Relaxed structures: La2Pd3CuAl4

In La2Pd3CuAl4, one Pd atom in 12 (4-fold site) was replaced by Li or Ni. All runs used one cell of 40 atoms, in which the atoms and the lattice relaxed.

La2Pd3CuAl4 (P-4m2), relaxed in r2SCAN+rVV10:
{"group": "P-4m2", "cell": {"a": 4.385, "c": 10.055}, "sites": [["Al", "1c", 0.5, 0.5, 0.5], ["Al", "1d", 0, 0, 0.5], ["Al", "2g", 0, 0.5, 0.1206], ["Cu", "1b", 0.5, 0.5, 0], ["La", "2g", 0, 0.5, 0.7562], ["Pd", "1a", 0, 0, 0], ["Pd", "2g", 0, 0.5, 0.3704]]}

Li substituting for Pd (4-fold site) in La2Pd3CuAl4 (P-4m2), 1 in 12, relaxed in r2SCAN:
{"group": "I-4m2", "cell": {"a": 8.813, "c": 20.211}, "sites": [["Al", "2c", 0, 0.5, 0.25], ["Al", "2d", 0, 0.5, 0.75], ["Al", "4e", 0, 0, 0.2498], ["Al", "8h", 0.2496, 0.2504, 0.75], ["Al", "8i", 0, 0.2499, 0.5592], ["Al", "8i", 0, 0.2581, 0.0628], ["Cu", "8g", 0.2463, 0.2463, 0], ["La", "8i", 0, 0.2473, 0.3774], ["La", "8i", 0, 0.2522, 0.8775], ["Li", "2a", 0, 0, 0], ["Pd", "2b", 0, 0, 0.5], ["Pd", "4f", 0, 0.5, 0.5006], ["Pd", "8i", 0, 0.2493, 0.1863], ["Pd", "8i", 0, 0.2503, 0.6849]]}

Li substituting for Pd (4-fold site) in La2Pd3CuAl4 (P-4m2), 1 in 12, relaxed in PBEsol:
{"group": "I-4m2", "cell": {"a": 8.747, "c": 20.006}, "sites": [["Al", "2c", 0, 0.5, 0.25], ["Al", "2d", 0, 0.5, 0.75], ["Al", "4e", 0, 0, 0.2497], ["Al", "8h", 0.2499, 0.2501, 0.75], ["Al", "8i", 0, 0.2495, 0.56], ["Al", "8i", 0, 0.2564, 0.0626], ["Cu", "8g", 0.2471, 0.2471, 0], ["La", "8i", 0, 0.2479, 0.3776], ["La", "8i", 0, 0.2526, 0.8775], ["Li", "2a", 0, 0, 0], ["Pd", "2b", 0, 0, 0.5], ["Pd", "4f", 0, 0.5, 0.5009], ["Pd", "8i", 0, 0.2494, 0.186], ["Pd", "8i", 0, 0.2501, 0.6851]]}

Li substituting for Pd (4-fold site) in La2Pd3CuAl4 (P-4m2), 1 in 12, relaxed in r2SCAN+rVV10:
{"group": "I-4m2", "cell": {"a": 8.786, "c": 20.126}, "sites": [["Al", "2c", 0, 0.5, 0.25], ["Al", "2d", 0, 0.5, 0.75], ["Al", "4e", 0, 0, 0.2498], ["Al", "8h", 0.2497, 0.2503, 0.75], ["Al", "8i", 0, 0.2498, 0.5594], ["Al", "8i", 0, 0.2573, 0.0626], ["Cu", "8g", 0.2467, 0.2467, 0], ["La", "8i", 0, 0.2476, 0.3775], ["La", "8i", 0, 0.2522, 0.8776], ["Li", "2a", 0, 0, 0], ["Pd", "2b", 0, 0, 0.5], ["Pd", "4f", 0, 0.5, 0.5006], ["Pd", "8i", 0, 0.2494, 0.1861], ["Pd", "8i", 0, 0.2502, 0.6849]]}

Ni substituting for Pd (4-fold site) in La2Pd3CuAl4 (P-4m2), 1 in 12, relaxed in r2SCAN:
{"group": "I-4m2", "cell": {"a": 8.779, "c": 20.137}, "sites": [["Al", "2c", 0, 0.5, 0.25], ["Al", "2d", 0, 0.5, 0.75], ["Al", "4e", 0, 0, 0.2502], ["Al", "8h", 0.2499, 0.2501, 0.75], ["Al", "8i", 0, 0.2397, 0.0574], ["Al", "8i", 0, 0.2497, 0.5609], ["Cu", "8g", 0.2481, 0.2481, 0.5], ["La", "8i", 0, 0.2469, 0.8794], ["La", "8i", 0, 0.254, 0.3786], ["Ni", "2a", 0, 0, 0], ["Pd", "2b", 0, 0, 0.5], ["Pd", "4f", 0, 0.5, 0.0009], ["Pd", "8i", 0, 0.2498, 0.6854], ["Pd", "8i", 0, 0.2507, 0.1844]]}

Ni substituting for Pd (4-fold site) in La2Pd3CuAl4 (P-4m2), 1 in 12, relaxed in PBEsol:
{"group": "I-4m2", "cell": {"a": 8.719, "c": 19.918}, "sites": [["Al", "2c", 0, 0.5, 0.25], ["Al", "2d", 0, 0.5, 0.75], ["Al", "4e", 0, 0, 0.2499], ["Al", "8h", 0.2498, 0.2502, 0.25], ["Al", "8i", 0, 0.2404, 0.0578], ["Al", "8i", 0, 0.25, 0.5614], ["Cu", "8g", 0.2477, 0.2477, 0.5], ["La", "8i", 0, 0.247, 0.8797], ["La", "8i", 0, 0.2537, 0.3788], ["Ni", "2a", 0, 0, 0], ["Pd", "2b", 0, 0, 0.5], ["Pd", "4f", 0, 0.5, 0.001], ["Pd", "8i", 0, 0.2497, 0.6857], ["Pd", "8i", 0, 0.2507, 0.1842]]}

Ni substituting for Pd (4-fold site) in La2Pd3CuAl4 (P-4m2), 1 in 12, relaxed in r2SCAN+rVV10:
{"group": "I-4m2", "cell": {"a": 8.75, "c": 20.063}, "sites": [["Al", "2c", 0, 0.5, 0.25], ["Al", "2d", 0, 0.5, 0.75], ["Al", "4e", 0, 0, 0.2501], ["Al", "8h", 0.2499, 0.2501, 0.75], ["Al", "8i", 0, 0.2398, 0.0574], ["Al", "8i", 0, 0.2498, 0.5609], ["Cu", "8g", 0.2481, 0.2481, 0.5], ["La", "8i", 0, 0.247, 0.8794], ["La", "8i", 0, 0.2539, 0.3787], ["Ni", "2a", 0, 0, 0], ["Pd", "2b", 0, 0, 0.5], ["Pd", "4f", 0, 0.5, 0.001], ["Pd", "8i", 0, 0.2498, 0.6853], ["Pd", "8i", 0, 0.2507, 0.1843]]}
